La2ZnNiSb2 (P-6m2)

This crystal was derived from La2PdNiSb2 (P-6m2) by replacing Pd by Zn.

We optimised the atoms and lattice with plane-wave r2SCAN in our DFT code, keeping the symmetry. For comparison we relaxed it with PBEsol (our DFT code).

Computing times, on virtual CPUs of a shared AMD EPYC server
Method | k-points | One run
r2SCAN (our DFT code) | 10×10×5 | 51 s on 1 CPU
PBEsol (our DFT code) | 10×10×5 | 42 s on 1 CPU
r2SCAN (our DFT code, second run) | 10×10×5 | 1.9 min on 1 CPU
HSE06 (our DFT code) | 8×8×4 | 90 s on 4 CPUs
HISS+SOC (our DFT code) | 8×8×4 | 3.5 min on 16 CPUs
PBEsol+DMFT (w2dynamics) | 10×10×4 | not given
One run is the wall time to compute the 6-atom cell from scratch, at fixed geometry with those k-points, plus any analysis of its bands, orbitals and charges, which differs between methods. DMFT's k-points and times are for primitive cells, which can have fewer atoms, and one run covers its bands and all the iterations of its loop.

The properties listed below are for a state with no moment on Ni. The plasma energy is the unscreened one, from the bands' slopes on the Fermi surface, which was sampled on a fine grid of its own, and not on the k-mesh. It is not the plasmon's energy, which is shifted by transitions between bands. Among metals that have been measured, Drude fits to optical data mostly come within 10% of such values for simple and noble metals. They are up to about 40% lower for transition metals and their compounds, and lower still for strongly correlated ones. The mean over directions is a root mean square, and can be far from the value in any one direction: here the values in the basal plane and along c differ by a factor of up to 3.8. The product ρλ of resistivity and mean free path follows from the Fermi surface alone, which was sampled on a fine grid of its own, and not on the k-mesh. It assumes one mean free path λ for all electrons, and gives neither ρ nor λ by itself. The smaller it is, the less resistivity a thin film's or wire's surfaces add. As a guide to real films it is rough: among metals that have been measured, fits to resistivity against thickness match it for some, and are larger for most, at times tenfold. The mean over directions is a harmonic one, and can be far from the value in any one direction: here the values in the basal plane and along c differ more than tenfold.

The crystal is hexagonal (P-6m2). Its primitive cell in POSCAR format:
La2ZnNiSb2
1.0
4.4165 0 0
-2.2082 3.8248 0
0 0 8.8756
Ni Zn Sb La
1 1 2 2
Direct
0.3333 0.6667 0
0.6667 0.3333 0.5
0.3333 0.6667 0.5
0.6667 0.3333 0
0 0 0.2333
0 0 0.7667

Method | Formation energy (eV/atom) | Volume per atom (Å³) | Drude plasma energy (mean over directions), in eV | Resistivity times mean free path, ρλ (mean over directions), in 10⁻¹⁶ Ω m²
r2SCAN | −0.891 | 24.99 | 3.01 | 22.9
PBEsol | −0.794 | 24.01 | 3.05 | 19.7

It has no band gap in r2SCAN. It has none in HSE06 or HISS+SOC either. GAM in the program VASP has no result, as it relaxes the crystal to another structure. Dynamical mean-field theory (PBEsol+DMFT in w2dynamics; U = 8.5 eV and J = 0.93 eV on Ni d; a static U of 2 eV on Sb p; no 4f states) describes the paramagnet at 600 K. Such results depend on U and J, and some true Mott insulators stay metals. The paramagnet is a Fermi liquid. It has a mass enhancement of 1.1 and no large unscreened d moment.

At 0 K, PBEsol finds it unstable, with imaginary vibration at the zone centre (down to 73i cm⁻¹).